Trigonal AgSbOS from first principles

AgSbOS was modelled from AgInOS (P3m1; itself made from ZnO by substitution) by replacing In by Sb.

We optimised the atoms and lattice with plane-wave PBEsol in VASP, keeping the symmetry. We then ran r2SCAN (VASP) on the result. For comparison we relaxed it with the machine-learned potential MACE-MPA-0.

Computing times, on virtual CPUs of a shared server
Method | k-points | One run
PBEsol (VASP) | 12×12×6 | 76 s on 1 CPU
r2SCAN (VASP) | 12×12×6 | 4.4 min on 1 CPU
MACE-MPA-0 | n/a | under 1 s on 1 CPU
One run is the wall time to compute the 4-atom cell from scratch, at fixed geometry with those k-points, plus any analysis of its bands, orbitals and charges, which differs between methods.

A machine-learned potential finds that this structure, once disturbed, distorts and gains at least 164 meV per atom. The formation energy's elemental references include the S8 molecule. In PBEsol, the conduction edge lies off the points of symmetry and was only roughly located, which at times puts the electron mass 10% or more off.

The crystal is trigonal (P3m1). Its primitive cell in extended XYZ format, in Å:
4
Lattice="3.96 0 0 -1.98 3.4295 0 0 0 5.832" pbc="T T T"
O 1.98 1.143 2.481
S 0 0 5.051
Ag 1.98 1.143 0.083
Sb 0 0 2.653

Ag has 1 O at 2.40 and 3 S at 2.44 Å; Sb has 3 O at 2.29 and 1 S at 2.40 Å.

Property | PBEsol | MACE-MPA-0 | r2SCAN
Band gap (eV) | 0.67 | n/a | 0.92
Formation energy (eV/atom) | −0.411 | −0.434 | n/a
Volume per atom (Å³) | 19.80 | 22.37 | n/a
Harmonic-mean electron mass (m_e) | 0.886 | n/a | 0.928
Harmonic-mean hole mass (m_e) | 0.77 | n/a | 0.81

In PBEsol the gap is indirect; the valence edge is mainly S p and Ag d.

At 0 K, MACE-MPA-0 finds it unstable, with imaginary vibration at the zone centre (down to 68i cm⁻¹).